Monoclinic Pd6Cu3AgSb2 from first principles

Pd6Cu3AgSb2 was built from Pd3Ag2Sn (Cmmm) by replacing Sn by Sb, then replacing 75% of the Ag by Cu in an ordered pattern.

Method
Our DFT code relaxed the cell in PBEsol, with our DFT code's soft PAW datasets, plane waves to 420 eV, Gaussian smearing of 0.1 eV. A copy was also relaxed with the hybrid HSE06 (our DFT code) and the machine-learned potential PET-OMAD-S.

Computing times, on virtual CPUs of a shared AMD EPYC server
Method | k-points | One run
PBEsol (our DFT code) | 6×6×5 | 2.3 min on 1 CPU
r2SCAN (VASP) | 6×6×5 | not given
HISS (our DFT code) | 6×6×5 | 2.7 min on 8 CPUs
HSE06 (our DFT code) | 6×6×5 | 3.2 min on 8 CPUs
PET-OMAD-S | n/a | under 1 s on 1 CPU
One run is the wall time to compute the 12-atom cell from scratch, at fixed geometry with those k-points, plus any analysis of its bands, orbitals and charges, which differs between methods.

HSE06 tends to make a metal's bands too wide and its moments too large, so a GGA is often nearer to measurement. The density of states is a broadened average over interpolated bands, and can be 20% or more from the value at the Fermi level itself.

Structure
data_Pd6Cu3AgSb2
_symmetry_space_group_name_H-M 'Cm'
_symmetry_Int_Tables_number 8
_cell_length_a 8.054
_cell_length_b 7.578
_cell_length_c 6.207
_cell_angle_alpha 90
_cell_angle_beta 108.85
_cell_angle_gamma 90
loop_
_atom_site_label
_atom_site_fract_x
_atom_site_fract_y
_atom_site_fract_z
Pd1 0.2512 0.2469 0.0038
Pd2 0.4154 0.2477 0.6633
Pd3 0.0827 0.2372 0.3325
Cu1 0.8383 0 0.3475
Cu2 0.3355 0 0.3493
Cu3 0.1629 0 0.6523
Ag1 0.6615 0 0.6449
Sb1 0.0018 0 0.9943
Sb2 0.5014 0 0.0125

Properties
Method | Formation energy (eV/atom) | Volume per atom (Å³) | Bulk modulus (GPa) | Density of states within 0.4 eV of E_F (states/eV per atom)
PBEsol | −0.242 | 14.94 | n/a | 0.37
HSE06 | −0.379 | 15.37 | n/a | 0.28
PET-OMAD-S | −0.244 | 14.93 | 150 | n/a

It has no band gap in PBEsol. It has none in HISS or HSE06 either.

Stability
At 0 K, PET-OMAD-S finds no imaginary vibration at the zone centre. Its PBEsol energy of mixing from Pd3Ag2Sb and Pd3Cu2Sb in the Cmmm structure is +10 meV/atom.